Relaxed structures: HgZn4Se4Te

In HgZn4Se4Te, a fraction x of the Se atoms was replaced by S. Every composition used one cell of 20 atoms with 8 of these sites, and the atoms and the lattice relaxed.

HgZn4Se4Te (Cm), relaxed in PBEsol (VASP):
{"group": "Cm", "cell": {"a": 7.086, "b": 4.094, "c": 17.147, "beta": 97.88}, "sites": [["Hg", "2a", 0.0055, 0, 0.0167], ["Se", "2a", 0.0568, 0, 0.1698], ["Se", "2a", 0.2452, 0, 0.7355], ["Se", "2a", 0.3485, 0.5, 0.5468], ["Se", "2a", 0.4529, 0, 0.3581], ["Te", "2a", 0.1449, 0.5, 0.9345], ["Zn", "2a", 0.0934, 0.5, 0.7801], ["Zn", "2a", 0.1966, 0, 0.5914], ["Zn", "2a", 0.3012, 0.5, 0.403], ["Zn", "2a", 0.4049, 0, 0.2141]]}

HgZn4Se4Te (Cm), relaxed in r2SCAN (GPAW):
{"group": "Cm", "cell": {"a": 7.106, "b": 4.106, "c": 17.232, "beta": 97.88}, "sites": [["Hg", "2a", 0.0057, 0, 0.0169], ["Se", "2a", 0.0568, 0, 0.1705], ["Se", "2a", 0.2451, 0, 0.7349], ["Se", "2a", 0.3489, 0.5, 0.5466], ["Se", "2a", 0.4526, 0, 0.3583], ["Te", "2a", 0.1447, 0.5, 0.9336], ["Zn", "2a", 0.0933, 0.5, 0.7797], ["Zn", "2a", 0.1972, 0, 0.5914], ["Zn", "2a", 0.3009, 0.5, 0.4033], ["Zn", "2a", 0.4049, 0, 0.2148]]}

HgZn4Se2S2Te (Pm), relaxed in r2SCAN (GPAW):
{"group": "Pm", "cell": {"a": 6.964, "b": 4.016, "c": 16.964, "beta": 97.88}, "sites": [["Hg", "1a", 0.9988, 0, 0.9811], ["Hg", "1b", 0.4925, 0.5, 0.9765], ["S", "1b", 0.0461, 0.5, 0.6401], ["S", "1b", 0.2579, 0.5, 0.2682], ["S", "1b", 0.4399, 0.5, 0.8263], ["S", "1b", 0.6515, 0.5, 0.4553], ["Se", "1a", 0.1506, 0, 0.4534], ["Se", "1a", 0.5457, 0, 0.641], ["Se", "1a", 0.7532, 0, 0.2681], ["Se", "1a", 0.9428, 0, 0.8263], ["Te", "1a", 0.3606, 0, 0.068], ["Te", "1b", 0.855, 0.5, 0.0679], ["Zn", "1a", 0.1901, 0, 0.598], ["Zn", "1a", 0.3974, 0, 0.2241], ["Zn", "1a", 0.5861, 0, 0.7859], ["Zn", "1a", 0.7939, 0, 0.4127], ["Zn", "1b", 0.1012, 0.5, 0.7796], ["Zn", "1b", 0.3127, 0.5, 0.4082], ["Zn", "1b", 0.7058, 0.5, 0.5948], ["Zn", "1b", 0.9182, 0.5, 0.2246]]}

HgZn4S4Te (Cm), relaxed in PBEsol (VASP):
{"group": "Cm", "cell": {"a": 6.773, "b": 3.915, "c": 16.653, "beta": 97.83}, "sites": [["Hg", "2a", 0.0054, 0, 0.0266], ["S", "2a", 0.0583, 0, 0.1764], ["S", "2a", 0.2449, 0, 0.729], ["S", "2a", 0.3489, 0.5, 0.5447], ["S", "2a", 0.4541, 0, 0.3604], ["Te", "2a", 0.1409, 0.5, 0.9312], ["Zn", "2a", 0.0926, 0.5, 0.7711], ["Zn", "2a", 0.1966, 0, 0.5876], ["Zn", "2a", 0.3023, 0.5, 0.4037], ["Zn", "2a", 0.406, 0, 0.2194]]}
